Relaxed structures: TaWReS6

Sheets with different numbers of layers were taken from layered TaWReS6, stacked as in the bulk. Each sheet stands free in vacuum, and its atoms and in-plane lattice relaxed.

TaWReS6 (Cm), relaxed in rVV10 (our DFT code):
{"group": "Cm", "cell": {"a": 12.562, "b": 3.24, "c": 9.698, "beta": 121.13}, "sites": [["Re", "2a", 0.0034, 0, 0.0042], ["S", "2a", 0.0601, 0.5, 0.8651], ["S", "2a", 0.1623, 0.5, 0.5814], ["S", "2a", 0.2238, 0, 0.1925], ["S", "2a", 0.3364, 0, 0.9215], ["S", "2a", 0.3913, 0.5, 0.5216], ["S", "2a", 0.4978, 0.5, 0.2488], ["Ta", "2a", 0.3344, 0, 0.6659], ["W", "2a", 0.1654, 0.5, 0.3303]]}

TaWReS6 (Cm), relaxed in vdW-DF2 (VASP):
{"group": "Cm", "cell": {"a": 13.009, "b": 3.312, "c": 9.964, "beta": 121.63}, "sites": [["Re", "2a", 0.4967, 0.5, 0.9958], ["S", "2a", 0.1124, 0, 0.4769], ["S", "2a", 0.1606, 0.5, 0.0798], ["S", "2a", 0.2794, 0.5, 0.8066], ["S", "2a", 0.3338, 0, 0.4195], ["S", "2a", 0.4439, 0, 0.1346], ["S", "2a", 0.4984, 0.5, 0.7517], ["Ta", "2a", 0.1656, 0.5, 0.3337], ["W", "2a", 0.3344, 0, 0.67]]}

A sheet of TaWReS6 (Cm), 1 layer, relaxed in r2SCAN+D3(BJ) (our DFT code):
9
Lattice="3.1939 0 0 -1.597 8.2809 0 0 0 16.2148" pbc="T T F"
S 1.597 4.648 6.52
S 0 1.812 6.568
S 0 7.39 6.552
Re 1.597 0.897 8.108
Ta 0 3.697 8.108
W 1.597 6.481 8.108
S 0 1.812 9.647
S 1.597 4.648 9.695
S 0 7.39 9.664

A sheet of TaWReS6 (Cm), 1 layer, relaxed in rVV10 (our DFT code):
9
Lattice="3.2363 0 0 -1.6182 8.3857 0 0 0 16.2148" pbc="T T F"
S 0 1.837 6.544
S 1.618 4.706 6.497
S 0 7.481 6.527
Re 1.618 0.907 8.108
Ta 0 3.745 8.108
W 1.618 6.563 8.108
S 0 1.837 9.671
S 1.618 4.706 9.718
S 0 7.481 9.688

A sheet of TaWReS6 (Cm), 1 layer, relaxed in vdW-DF2 (VASP):
9
Lattice="3.3076 0 0 -1.6538 8.5661 0 0 0 16.2148" pbc="T T F"
S 0 1.882 6.538
S 1.654 4.804 6.497
S 0 7.64 6.521
Re 1.654 0.927 8.108
Ta 0 3.823 8.108
W 1.654 6.705 8.108
S 0 1.882 9.677
S 1.654 4.804 9.719
S 0 7.64 9.695

A sheet of TaWReS6 (Cm), 2 layers, relaxed in r2SCAN+D3(BJ) (our DFT code):
18
Lattice="3.1931 0 0 -1.5966 8.2799 0 0 0 22.4238" pbc="T T F"
S 1.597 4.651 6.518
S 0 1.813 6.566
S 0 7.39 6.554
Re 1.597 0.9 8.107
Ta 0 3.698 8.104
W 1.597 6.482 8.11
S 0 1.817 9.645
S 1.597 4.646 9.69
S 0 7.392 9.664
S 0 5.582 12.734
S 0 0.037 12.766
S 1.597 2.744 12.773
Re 0 1.829 14.315
Ta 1.597 4.628 14.316
W 0 7.412 14.322
S 0 0.044 15.875
S 1.597 2.743 15.853
S 0 5.577 15.906

A sheet of TaWReS6 (Cm), 2 layers, relaxed in rVV10 (our DFT code):
18
Lattice="3.2383 0 0 -1.6191 8.3908 0 0 0 22.4238" pbc="T T F"
S 0 1.839 6.534
S 1.619 4.714 6.486
S 0 7.488 6.521
Re 1.619 0.912 8.099
Ta 0 3.75 8.094
W 1.619 6.569 8.101
S 0 1.845 9.66
S 1.619 4.707 9.704
S 0 7.489 9.681
S 0 0.034 12.75
S 0 5.655 12.72
S 1.619 2.783 12.756
Re 0 1.852 14.323
Ta 1.619 4.692 14.325
W 0 7.51 14.331
S 0 0.042 15.909
S 1.619 2.781 15.885
S 0 5.651 15.938

A sheet of TaWReS6 (Cm), 2 layers, relaxed in vdW-DF2 (VASP):
18
Lattice="3.3101 0 0 -1.655 8.5724 0 0 0 22.4238" pbc="T T F"
S 0 1.886 6.415
S 1.655 4.813 6.373
S 0 7.649 6.401
Re 1.655 0.933 7.986
Ta 0 3.829 7.983
W 1.655 6.714 7.987
S 0 1.889 9.555
S 1.655 4.809 9.594
S 0 7.65 9.574
S 0 5.773 12.831
S 0 0.034 12.855
S 1.655 2.847 12.865
Re 0 1.891 14.437
Ta 1.655 4.79 14.438
W 0 7.673 14.443
S 0 0.039 16.027
S 1.655 2.846 16.005
S 0 5.77 16.051

A sheet of TaWReS6 (Cm), 3 layers, relaxed in r2SCAN+D3(BJ) (our DFT code):
27
Lattice="3.1927 0 0 -1.5963 8.2784 0 0 0 28.6328" pbc="T T F"
S 1.596 4.651 6.519
S 0 1.813 6.567
S 0 7.39 6.555
Re 1.596 0.901 8.108
Ta 0 3.698 8.106
W 1.596 6.482 8.112
S 0 1.817 9.646
S 1.596 4.646 9.692
S 0 7.391 9.665
S 0 5.584 12.732
S 0 0.037 12.768
S 1.596 2.744 12.771
Re 0 1.831 14.314
Ta 1.596 4.629 14.313
W 0 7.411 14.324
S 0 0.046 15.875
S 1.596 2.747 15.851
S 0 5.574 15.902
S 1.596 6.515 18.941
S 1.596 0.971 18.974
S 0 3.677 18.98
W 0 0.066 20.529
Re 1.596 2.763 20.522
Ta 0 5.562 20.524
S 1.596 0.978 22.083
S 0 3.677 22.061
S 1.596 6.51 22.114

A sheet of TaWReS6 (Cm), 3 layers, relaxed in rVV10 (our DFT code):
27
Lattice="3.2388 0 0 -1.6194 8.3929 0 0 0 28.6328" pbc="T T F"
S 0 1.841 6.532
S 1.619 4.717 6.484
S 0 7.492 6.52
Re 1.619 0.914 8.097
Ta 0 3.752 8.092
W 1.619 6.572 8.1
S 0 1.847 9.658
S 1.619 4.709 9.702
S 0 7.493 9.679
S 0 0.036 12.744
S 1.619 2.784 12.746
S 0 5.661 12.709
Re 0 1.855 14.314
Ta 1.619 4.694 14.312
W 0 7.513 14.325
S 0 0.044 15.901
S 1.619 2.788 15.875
S 0 5.65 15.925
S 1.619 6.604 18.931
S 1.619 0.981 18.961
S 0 3.73 18.967
W 0 0.066 20.542
Re 1.619 2.799 20.533
Ta 0 5.639 20.536
S 1.619 0.989 22.12
S 0 3.729 22.095
S 1.619 6.599 22.149

A sheet of TaWReS6 (Cm), 3 layers, relaxed in vdW-DF2 (VASP):
27
Lattice="3.311 0 0 -1.6555 8.5745 0 0 0 28.6328" pbc="T T F"
S 0 1.886 6.296
S 1.656 4.814 6.254
S 0 7.651 6.282
Re 1.656 0.932 7.866
Ta 0 3.83 7.863
W 1.656 6.715 7.868
S 0 1.889 9.434
S 1.656 4.809 9.474
S 0 7.651 9.454
S 0 0.037 12.735
S 1.656 2.85 12.742
S 0 5.779 12.707
Re 0 1.896 14.315
Ta 1.656 4.794 14.314
W 0 7.678 14.322
S 0 0.042 15.906
S 1.656 2.852 15.883
S 0 5.772 15.927
S 1.656 1.002 19.184
S 0 3.817 19.194
S 1.656 6.743 19.16
W 0 0.07 20.771
Re 1.656 2.861 20.765
Ta 0 5.76 20.767
S 0 3.816 22.333
S 1.656 1.008 22.356
S 1.656 6.74 22.38
